Relaxed structures: Sn2S3Te

Hydrostatic pressure was applied to Sn2S3Te. The atoms and the lattice relaxed at each pressure.

Sn2S3Te (C2), relaxed in PBEsol (GPAW):
{"group": "C2", "cell": {"a": 11.697, "b": 5.752, "c": 5.976, "beta": 116.6}, "sites": [["S", "2a", 0, 0.1342, 0], ["S", "4c", 0.2484, 0.1455, 0.7537], ["Sn", "4c", 0.1271, 0.8783, 0.878], ["Te", "2b", 0, 0.5683, 0.5]]}

Sn2S3Te (C2), at 0.5 GPa, relaxed in r2SCAN (VASP):
{"group": "C2", "cell": {"a": 11.698, "b": 5.858, "c": 6.104, "beta": 117.35}, "sites": [["S", "2a", 0, 0.129, 0], ["S", "4c", 0.2482, 0.6383, 0.2345], ["Sn", "4c", 0.1272, 0.8806, 0.8807], ["Te", "2b", 0, 0.5831, 0.5]]}

Sn2S3Te (C2), at 0.5 GPa, relaxed in PBEsol (GPAW):
{"group": "C2", "cell": {"a": 11.794, "b": 5.617, "c": 5.753, "beta": 115.33}, "sites": [["S", "2a", 0, 0.1436, 0], ["S", "4c", 0.2486, 0.1459, 0.7416], ["Sn", "4c", 0.1278, 0.8784, 0.8787], ["Te", "2b", 0, 0.5577, 0.5]]}

Sn2S3Te (C2), at 1 GPa, relaxed in r2SCAN (VASP):
{"group": "C2", "cell": {"a": 11.792, "b": 5.735, "c": 5.916, "beta": 116.31}, "sites": [["S", "2a", 0, 0.1369, 0], ["S", "4c", 0.2484, 0.6383, 0.2446], ["Sn", "4c", 0.1277, 0.8811, 0.8816], ["Te", "2b", 0, 0.5745, 0.5]]}

Sn2S3Te (C2), at 1 GPa, relaxed in PBEsol (GPAW):
{"group": "C2", "cell": {"a": 11.816, "b": 5.549, "c": 5.62, "beta": 114.75}, "sites": [["S", "2a", 0, 0.149, 0], ["S", "4c", 0.2485, 0.1461, 0.7335], ["Sn", "4c", 0.1282, 0.8786, 0.8791], ["Te", "2b", 0, 0.5517, 0.5]]}

Sn2S3Te (C2), at 1.5 GPa, relaxed in r2SCAN (VASP):
{"group": "C2", "cell": {"a": 11.831, "b": 5.659, "c": 5.79, "beta": 115.72}, "sites": [["S", "2a", 0, 0.1421, 0], ["S", "4c", 0.2487, 0.6383, 0.2519], ["Sn", "4c", 0.1281, 0.8813, 0.8822], ["Te", "2b", 0, 0.5687, 0.5]]}

Sn2S3Te (C2), at 1.5 GPa, relaxed in PBEsol (GPAW):
{"group": "C2", "cell": {"a": 11.812, "b": 5.505, "c": 5.524, "beta": 114.41}, "sites": [["S", "2a", 0, 0.153, 0], ["S", "4c", 0.2485, 0.1458, 0.7274], ["Sn", "4c", 0.1285, 0.8789, 0.8795], ["Te", "2b", 0, 0.5477, 0.5]]}

Sn2S3Te (C2), at 1.5 GPa, relaxed in PBE+D3(BJ) (VASP):
{"group": "C2", "cell": {"a": 11.886, "b": 5.52, "c": 5.472, "beta": 114.14}, "sites": [["S", "2a", 0, 0.1554, 0], ["S", "4c", 0.249, 0.1436, 0.7231], ["Sn", "4c", 0.1292, 0.8799, 0.8815], ["Te", "2b", 0, 0.5475, 0.5]]}
